Crystal record: Fe3CoPtNi7 (Pmm2)

The starting structure is that of Ni3Fe (Pm-3m), with 1/9 of the Ni replaced by Co and 1/9 of the Ni replaced by Pt in one ordered arrangement.

Method
The geometry is from r2SCAN (our DFT code, 500 eV cutoff) under symmetry constraints. Single-point runs followed with the hybrid HSE06 (our DFT code). Values from PBEsol (our DFT code) follow a separate relaxation.

Computing times, on virtual CPUs of a shared AMD EPYC server
Method | k-points | One run
r2SCAN (our DFT code) | 10×9×3 | 2.9 min on 2 CPUs
r2SCAN (VASP) | 10×9×3 | not given
PBEsol (our DFT code) | 10×9×3 | 3.3 min on 1 CPU
MS-B86bl (VASP) | 10×9×3 | not given
r2SCAN (our DFT code, second run) | 10×9×3 | 98 s on 2 CPUs
HSE06 (our DFT code) | 10×9×3 | 2.5 min on 16 CPUs
PBEsol+DMFT (w2dynamics) | 10×10×4 | not given
One run is the wall time to compute the 12-atom cell from scratch, at fixed geometry with those k-points, plus any analysis of its bands, orbitals and charges, which differs between methods. DMFT's k-points and times are for primitive cells, which can have fewer atoms, and one run covers its bands and all the iterations of its loop.

r2SCAN tends to overstate a metal's moments. HSE06 tends to make a metal's bands too wide and its moments too large, so a GGA is often nearer to measurement. The density of states is a broadened average over interpolated bands, and can be 20% or more from the value at the Fermi level itself. The spins were started parallel, and another order may lie lower.

Structure
The crystal is orthorhombic (Pmm2). Its primitive cell in fractional coordinates:
a, b, c = 3.565, 3.607, 10.594 Å; α, β, γ = 90°, 90°, 90°
Fe 0 0 0.0029
Fe 0 0 0.3286
Fe 0 0 0.6699
Co 0.5 0 0.8434
Ni 0.5 0.5 0.0054
Ni 0.5 0 0.1671
Ni 0 0.5 0.1665
Ni 0.5 0.5 0.3283
Ni 0.5 0 0.4896
Ni 0 0.5 0.49
Ni 0 0.5 0.8426
Pt 0.5 0.5 0.6657

Properties
Formation energy (eV/atom): r2SCAN gives −0.158, PBEsol gives −0.092
Spin moment per atom (μB): r2SCAN gives 1.39, HSE06 gives 1.50, PBEsol gives 1.25
Volume per atom (Å³): r2SCAN gives 11.35, PBEsol gives 11.06
Density of states within 0.4 eV of E_F (states/eV per atom): r2SCAN gives 0.54, HSE06 gives 0.19, PBEsol gives 0.84

It has no band gap in r2SCAN. It has none in HSE06 either. Dynamical mean-field theory (PBEsol+DMFT in w2dynamics; U = 7.3 eV and J = 0.88 eV on Co d; U = 6.6 eV and J = 0.82 eV on Fe d; U = 8.5 eV and J = 0.93 eV on Ni d) describes the paramagnet at 600 K. Such results depend on U and J. The paramagnet is a bad metal, in which d electrons of Fe scatter too strongly to form quasiparticles, so it has no mass enhancement. It has unscreened d moments of up to 2.6 μB.

Stability
At 0 K, the machine-learned potential PET-OMat-S finds no imaginary vibration in a supercell of 48 atoms.